Monoclinic TeMo3O12 from first principles

TeMo3O12 was derived from WMo3O12 (Pm; itself made from MoO3 by substitution) by replacing W by Te.

Structure relaxed by rev-vdW-DF2 in the program VASP.

Computing times, on virtual CPUs of a shared server
Method | k-points | One run
rev-vdW-DF2 (VASP) | 9×9×2 | 2.1 min on 8 CPUs
r2SCAN (VASP) | 9×9×2 | 4.6 min on 8 CPUs
One run is the wall time to compute the 16-atom cell from scratch, at fixed geometry with those k-points, plus any analysis of its bands, orbitals and charges, which differs between methods.

The density of states is a broadened average over interpolated bands, and can be 20% or more from the value at the Fermi level itself. The orbitals' densities at the program's own Fermi level add up to more than the rev-vdW-DF2 density of states. Two such values in three are over 10% too low, and some by half.

Formation energy (eV/atom): rev-vdW-DF2 gives −1.711
Volume per atom (Å³): rev-vdW-DF2 gives 12.53
Density of states within 0.4 eV of E_F (states/eV per atom): rev-vdW-DF2 gives 0.09

It has no band gap in rev-vdW-DF2, and the states at the Fermi level are mainly O p.

The crystal is monoclinic (Pm). Its primitive cell in extended XYZ format, in Å:
16
Lattice="3.8571 0 -0.0149 0 3.7547 0 -0.0928 0 13.8463" pbc="T T T"
O 1.769 1.877 10.077
O 1.977 0 3.833
O 3.691 0 10.505
O 0.047 1.877 3.088
O 1.877 1.877 6.003
O 1.887 0 7.874
O 3.831 0 0.811
O 3.721 1.877 12.964
O 3.744 1.877 8.128
O 1.774 0 12.746
O 0.019 0 5.756
O 1.965 1.877 1.222
Mo 1.643 1.877 8.402
Mo 2.121 0 5.516
Mo 0.218 1.877 1.413
Te 3.688 0 12.298